Relaxed structures: Ti2VBi

In Ti2VBi, a fraction x of the Ti atoms was replaced by Nb. Every composition used one cell of 8 atoms with 4 of these sites, and the atoms and the lattice relaxed.

Ti2VBi (P4/mmm), relaxed in OFR2 (VASP):
{"group": "P4/mmm", "cell": {"a": 3.433, "c": 5.923}, "sites": [["Bi", "1d", 0.5, 0.5, 0.5], ["Ti", "2g", 0, 0, 0.2274], ["V", "1c", 0.5, 0.5, 0]]}

Ti2VBi (P4/mmm), relaxed in r2SCAN+SOC (our DFT code):
{"group": "P4/mmm", "cell": {"a": 3.448, "c": 5.955}, "sites": [["Bi", "1d", 0.5, 0.5, 0.5], ["Ti", "2g", 0, 0, 0.2272], ["V", "1c", 0.5, 0.5, 0]]}

Ti2VBi (P4/mmm), relaxed in HSEsol+SOC (our DFT code):
{"group": "P4/mmm", "cell": {"a": 3.401, "c": 5.868}, "sites": [["Bi", "1d", 0.5, 0.5, 0.5], ["Ti", "2g", 0, 0, 0.2264], ["V", "1c", 0.5, 0.5, 0]]}

Ti3NbV2Bi2 (I4mm), relaxed in PBEsol (our DFT code):
{"group": "I4mm", "cell": {"a": 4.853, "c": 11.874}, "sites": [["Bi", "4b", 0, 0.5, 0.2514], ["Nb", "2a", 0, 0, 0.1118], ["Ti", "2a", 0, 0, 0.3862], ["Ti", "2a", 0, 0, 0.6135], ["Ti", "2a", 0, 0, 0.8868], ["V", "4b", 0, 0.5, 0.4994]]}

Ti3NbV2Bi2 (I4mm), relaxed in HSE06 (our DFT code):
{"group": "I4mm", "cell": {"a": 4.887, "c": 11.829}, "sites": [["Bi", "4b", 0, 0.5, 0.2512], ["Nb", "2a", 0, 0, 0.1128], ["Ti", "2a", 0, 0, 0.3858], ["Ti", "2a", 0, 0, 0.6142], ["Ti", "2a", 0, 0, 0.8862], ["V", "4b", 0, 0.5, 0.4993]]}

TiNbVBi (I4/mmm), relaxed in PBEsol (our DFT code):
{"group": "I4/mmm", "cell": {"a": 4.865, "c": 11.984}, "sites": [["Bi", "4c", 0, 0.5, 0], ["Nb", "4e", 0, 0, 0.1388], ["Ti", "4e", 0, 0, 0.3627], ["V", "4d", 0, 0.5, 0.25]]}

TiNbVBi (I4/mmm), relaxed in OFR2 (VASP):
{"group": "I4/mmm", "cell": {"a": 4.893, "c": 11.937}, "sites": [["Bi", "4c", 0, 0.5, 0], ["Nb", "4e", 0, 0, 0.1378], ["Ti", "4e", 0, 0, 0.3638], ["V", "4d", 0, 0.5, 0.25]]}

TiNbVBi (I4/mmm), relaxed in r2SCAN+SOC (our DFT code):
{"group": "I4/mmm", "cell": {"a": 4.924, "c": 11.972}, "sites": [["Bi", "4c", 0, 0.5, 0], ["Nb", "4e", 0, 0, 0.1376], ["Ti", "4e", 0, 0, 0.3639], ["V", "4d", 0, 0.5, 0.25]]}

TiNbVBi (I4/mmm), relaxed in HSE06 (our DFT code):
{"group": "I4/mmm", "cell": {"a": 4.914, "c": 11.844}, "sites": [["Bi", "4c", 0, 0.5, 0], ["Nb", "4e", 0, 0, 0.137], ["Ti", "4e", 0, 0, 0.3643], ["V", "4d", 0, 0.5, 0.25]]}

TiNbVBi (I4/mmm), relaxed in HSEsol+SOC (our DFT code):
{"group": "I4/mmm", "cell": {"a": 4.867, "c": 11.759}, "sites": [["Bi", "4c", 0, 0.5, 0], ["Nb", "4e", 0, 0, 0.137], ["Ti", "4e", 0, 0, 0.3644], ["V", "4d", 0, 0.5, 0.25]]}

TiNb3V2Bi2 (I4mm), relaxed in PBEsol (our DFT code):
{"group": "I4mm", "cell": {"a": 4.894, "c": 11.987}, "sites": [["Bi", "4b", 0, 0.5, 0.2509], ["Nb", "2a", 0, 0, 0.1123], ["Nb", "2a", 0, 0, 0.3896], ["Nb", "2a", 0, 0, 0.6112], ["Ti", "2a", 0, 0, 0.8876], ["V", "4b", 0, 0.5, 0.4987]]}

TiNb3V2Bi2 (I4mm), relaxed in HSE06 (our DFT code):
{"group": "I4mm", "cell": {"a": 4.94, "c": 11.848}, "sites": [["Bi", "4b", 0, 0.5, 0.2505], ["Nb", "2a", 0, 0, 0.1147], ["Nb", "2a", 0, 0, 0.3875], ["Nb", "2a", 0, 0, 0.6137], ["Ti", "2a", 0, 0, 0.8859], ["V", "4b", 0, 0.5, 0.4987]]}

Nb2VBi (P4/mmm), relaxed in r2SCAN (our DFT code):
{"group": "P4/mmm", "cell": {"a": 3.533, "c": 5.973}, "sites": [["Bi", "1d", 0.5, 0.5, 0.5], ["Nb", "2g", 0, 0, 0.2224], ["V", "1c", 0.5, 0.5, 0]]}

Nb2VBi (P4/mmm), relaxed in PBEsol (our DFT code):
{"group": "P4/mmm", "cell": {"a": 3.486, "c": 5.985}, "sites": [["Bi", "1d", 0.5, 0.5, 0.5], ["Nb", "2g", 0, 0, 0.2209], ["V", "1c", 0.5, 0.5, 0]]}

Nb2VBi (P4/mmm), relaxed in OFR2 (VASP):
{"group": "P4/mmm", "cell": {"a": 3.504, "c": 5.959}, "sites": [["Bi", "1d", 0.5, 0.5, 0.5], ["Nb", "2g", 0, 0, 0.2224], ["V", "1c", 0.5, 0.5, 0]]}

Nb2VBi (P4/mmm), relaxed in r2SCAN+SOC (our DFT code):
{"group": "P4/mmm", "cell": {"a": 3.529, "c": 5.98}, "sites": [["Bi", "1d", 0.5, 0.5, 0.5], ["Nb", "2g", 0, 0, 0.2222], ["V", "1c", 0.5, 0.5, 0]]}

Nb2VBi (P4/mmm), relaxed in HSE06 (our DFT code):
{"group": "P4/mmm", "cell": {"a": 3.513, "c": 5.939}, "sites": [["Bi", "1d", 0.5, 0.5, 0.5], ["Nb", "2g", 0, 0, 0.2234], ["V", "1c", 0.5, 0.5, 0]]}

Nb2VBi (P4/mmm), relaxed in HSEsol+SOC (our DFT code):
{"group": "P4/mmm", "cell": {"a": 3.485, "c": 5.881}, "sites": [["Bi", "1d", 0.5, 0.5, 0.5], ["Nb", "2g", 0, 0, 0.2253], ["V", "1c", 0.5, 0.5, 0]]}
